Cubic MgSn3N from first principles

MgSn3N was built from MgTi3N (Pm-3m) by replacing Ti by Sn.

Method
The geometry is from r2SCAN (VASP, 520 eV cutoff) under symmetry constraints. Single-point runs followed with the hybrid HSE06 (VASP). Values from PBEsol (VASP) and the machine-learned potential PET-OMat-S follow a separate relaxation.

Computing times, on virtual CPUs of a shared Intel Xeon server
Method | k-points | One run
r2SCAN (VASP) | 9×9×9 | 1.8 min on 1 CPU
PBEsol (VASP) | 9×9×9 | 43 s on 1 CPU
r2SCAN+SOC (VASP) | 9×9×9 | 4.7 min on 2 CPUs
MS0 (VASP) | 9×9×9 | 97 s on 1 CPU
TPSS (VASP) | 9×9×9 | 2.2 min on 1 CPU
HSE06 (VASP) | 8×8×8 | 5.8 min on 16 CPUs
PET-OMat-S | n/a | under 1 s on 1 CPU
One run is the wall time to compute the 5-atom cell from scratch, at fixed geometry with those k-points, plus any analysis of its bands, orbitals and charges, which differs between methods. HSE06 (VASP) takes its exact exchange from every second k-point along each axis.

A machine-learned potential finds that this structure, once disturbed, distorts and gains at least 340 meV per atom. HSE06 tends to make a metal's bands too wide and its moments too large, so a GGA is often nearer to measurement. The density of states is a broadened average over interpolated bands, and can be 20% or more from the value at the Fermi level itself.

Structure
The crystal is cubic (Pm-3m). Its primitive cell in JSON:
{"lattice_angstrom": [[4.7743, 0.0, 0.0], [0.0, 4.7743, 0.0], [0.0, 0.0, 4.7743]], "species": ["N", "Mg", "Sn", "Sn", "Sn"], "fractional": [[0.5, 0.5, 0.5], [0.0, 0.0, 0.0], [0.0, 0.5, 0.5], [0.5, 0.0, 0.5], [0.5, 0.5, 0.0]]}

Properties
Property | r2SCAN | HSE06 | PBEsol | PET-OMat-S
Formation energy (eV/atom) | 0.532 | n/a | 0.341 | 0.441
Volume per atom (Å³) | 21.76 | n/a | 21.47 | 22.45
Density of states at E_F (states/eV per atom) | 0.83 | 0.66 | 0.86 | n/a
Highest phonon at Γ (cm⁻¹) | n/a | n/a | 148 | 126

It has no band gap in r2SCAN, and the states at the Fermi level are mainly N p and Sn p. It has none in HSE06 either.

Stability
At 0 K, r2SCAN finds it unstable against strain. In r2SCAN it is unstable against its elements.